Relaxed structures: Cr2AgTe4

Biaxial strain was applied to Cr2AgTe4 in the (001) plane. Positive strain is tensile. The atoms and the rest of the lattice relaxed, so that the only stress is the imposed one.

Cr2AgTe4 (Fd-3m), spin-polarized, relaxed in PBEsol (VASP):
{"group": "Fd-3m", "origin": 2, "cell": {"a": 11.277}, "sites": [["Ag", "8b", 0.125, 0.125, 0.625], ["Cr", "16c", 0, 0, 0], ["Te", "32e", 0.0123, 0.0123, 0.2377]]}

Cr2AgTe4 (Fd-3m), -1% biaxial strain in the (001) plane, spin-polarized, relaxed in PBEsol (VASP):
{"group": "I4_1/amd", "origin": 2, "cell": {"a": 7.895, "c": 11.425}, "sites": [["Ag", "4b", 0, 0.25, 0.375], ["Cr", "8c", 0, 0, 0], ["Te", "16h", 0, 0.0214, 0.7652]]}

Cr2AgTe4 (Fd-3m), -0.5% biaxial strain in the (001) plane, spin-polarized, relaxed in PBEsol (VASP):
{"group": "I4_1/amd", "origin": 2, "cell": {"a": 7.934, "c": 11.351}, "sites": [["Ag", "4b", 0, 0.25, 0.375], ["Cr", "8c", 0, 0, 0], ["Te", "16h", 0, 0.023, 0.7637]]}

Cr2AgTe4 (Fd-3m), +0.5% biaxial strain in the (001) plane, spin-polarized, relaxed in PBEsol (VASP):
{"group": "I4_1/amd", "origin": 2, "cell": {"a": 8.014, "c": 11.203}, "sites": [["Ag", "4b", 0, 0.25, 0.375], ["Cr", "8c", 0, 0, 0], ["Te", "16h", 0, 0.0262, 0.7608]]}

Cr2AgTe4 (Fd-3m), +1% biaxial strain in the (001) plane, spin-polarized, relaxed in PBEsol (VASP):
{"group": "I4_1/amd", "origin": 2, "cell": {"a": 8.054, "c": 11.129}, "sites": [["Ag", "4b", 0, 0.25, 0.375], ["Cr", "8c", 0, 0, 0], ["Te", "16h", 0, 0.0277, 0.7594]]}

Cr2AgTe4 (Fd-3m), +1% biaxial strain in the (001) plane, other dimensions held, spin-polarized, relaxed in PBEsol (VASP):
{"group": "I4_1/amd", "origin": 2, "cell": {"a": 8.054, "c": 11.277}, "sites": [["Ag", "4b", 0, 0.25, 0.375], ["Cr", "8c", 0, 0, 0], ["Te", "16h", 0, 0.0264, 0.7613]]}
